Relaxed structures: CrSi2

Biaxial strain was applied to CrSi2 in the (0001) plane. Positive strain is tensile. The atoms and the rest of the lattice relaxed, so that the only stress is the imposed one.

CrSi2 (P6222), relaxed in LDA (Quantum ESPRESSO):
{"group": "P6_222", "cell": {"a": 4.337, "c": 6.272}, "sites": [["Cr", "3c", 0, 0.5, "2/3"], ["Si", "6i", 0.1666, 0.3332, 0]]}

CrSi2 (P6222), relaxed in SCAN (VASP):
{"group": "P6_222", "cell": {"a": 4.368, "c": 6.289}, "sites": [["Cr", "3c", 0, 0.5, "2/3"], ["Si", "6i", 0.1657, 0.3313, 0]]}

CrSi2 (P6222), -0.5% biaxial strain in the (0001) plane, relaxed in r2SCAN (our DFT code):
{"group": "P6_222", "cell": {"a": 4.343, "c": 6.33}, "sites": [["Cr", "3c", 0, 0.5, "2/3"], ["Si", "6i", 0.1661, 0.3322, 0]]}

CrSi2 (P6222), -0.5% biaxial strain in the (0001) plane, relaxed in PBEsol (our DFT code):
{"group": "P6_222", "cell": {"a": 4.345, "c": 6.331}, "sites": [["Cr", "3c", 0, 0.5, "2/3"], ["Si", "6i", 0.1664, 0.3328, 0]]}

CrSi2 (P6222), -0.5% biaxial strain in the (0001) plane, relaxed in LDA (Quantum ESPRESSO):
{"group": "P6_222", "cell": {"a": 4.315, "c": 6.288}, "sites": [["Cr", "3c", 0, 0.5, "2/3"], ["Si", "6i", 0.1665, 0.3331, 0]]}

CrSi2 (P6222), -0.5% biaxial strain in the (0001) plane, relaxed in SCAN (VASP):
{"group": "P6_222", "cell": {"a": 4.346, "c": 6.306}, "sites": [["Cr", "3c", 0, 0.5, "2/3"], ["Si", "6i", 0.1657, 0.3313, 0]]}

CrSi2 (P6222), -1% biaxial strain in the (0001) plane, relaxed in r2SCAN (our DFT code):
{"group": "P6_222", "cell": {"a": 4.322, "c": 6.346}, "sites": [["Cr", "3c", 0, 0.5, "2/3"], ["Si", "6i", 0.1661, 0.3322, 0]]}

CrSi2 (P6222), -1% biaxial strain in the (0001) plane, relaxed in PBEsol (our DFT code):
{"group": "P6_222", "cell": {"a": 4.323, "c": 6.348}, "sites": [["Cr", "3c", 0, 0.5, "2/3"], ["Si", "6i", 0.1664, 0.3327, 0]]}

CrSi2 (P6222), -1% biaxial strain in the (0001) plane, relaxed in LDA (Quantum ESPRESSO):
{"group": "P6_222", "cell": {"a": 4.294, "c": 6.305}, "sites": [["Cr", "3c", 0, 0.5, "2/3"], ["Si", "6i", 0.1665, 0.333, 0]]}

CrSi2 (P6222), -1% biaxial strain in the (0001) plane, relaxed in SCAN (VASP):
{"group": "P6_222", "cell": {"a": 4.324, "c": 6.323}, "sites": [["Cr", "3c", 0, 0.5, "2/3"], ["Si", "6i", 0.1656, 0.3313, 0]]}

CrSi2 (P6222), -1.5% biaxial strain in the (0001) plane, relaxed in r2SCAN (our DFT code):
{"group": "P6_222", "cell": {"a": 4.3, "c": 6.362}, "sites": [["Cr", "3c", 0, 0.5, "2/3"], ["Si", "6i", 0.1661, 0.3322, 0]]}

CrSi2 (P6222), -1.5% biaxial strain in the (0001) plane, relaxed in LDA (Quantum ESPRESSO):
{"group": "P6_222", "cell": {"a": 4.272, "c": 6.322}, "sites": [["Cr", "3c", 0, 0.5, "2/3"], ["Si", "6i", 0.1665, 0.3329, 0]]}

CrSi2 (P6222), -1.5% biaxial strain in the (0001) plane, relaxed in SCAN (VASP):
{"group": "P6_222", "cell": {"a": 4.302, "c": 6.342}, "sites": [["Cr", "3c", 0, 0.5, "2/3"], ["Si", "6i", 0.1656, 0.3313, 0]]}

CrSi2 (P6222), -1.5% biaxial strain in the (0001) plane, other dimensions held, relaxed in r2SCAN (our DFT code):
{"group": "P6_222", "cell": {"a": 4.3, "c": 6.314}, "sites": [["Cr", "3c", 0, 0.5, "2/3"], ["Si", "6i", 0.1661, 0.3323, 0]]}

CrSi2 (P6222), -1.5% biaxial strain in the (0001) plane, other dimensions held, relaxed in PBEsol (our DFT code):
{"group": "P6_222", "cell": {"a": 4.301, "c": 6.315}, "sites": [["Cr", "3c", 0, 0.5, "2/3"], ["Si", "6i", 0.1664, 0.3328, 0]]}

CrSi2 (P6222), -1.5% biaxial strain in the (0001) plane, other dimensions held, relaxed in LDA (Quantum ESPRESSO):
{"group": "P6_222", "cell": {"a": 4.272, "c": 6.273}, "sites": [["Cr", "3c", 0, 0.5, "2/3"], ["Si", "6i", 0.1665, 0.333, 0]]}

CrSi2 (P6222), -1.5% biaxial strain in the (0001) plane, other dimensions held, relaxed in SCAN (VASP):
{"group": "P6_222", "cell": {"a": 4.302, "c": 6.289}, "sites": [["Cr", "3c", 0, 0.5, "2/3"], ["Si", "6i", 0.1657, 0.3314, 0]]}
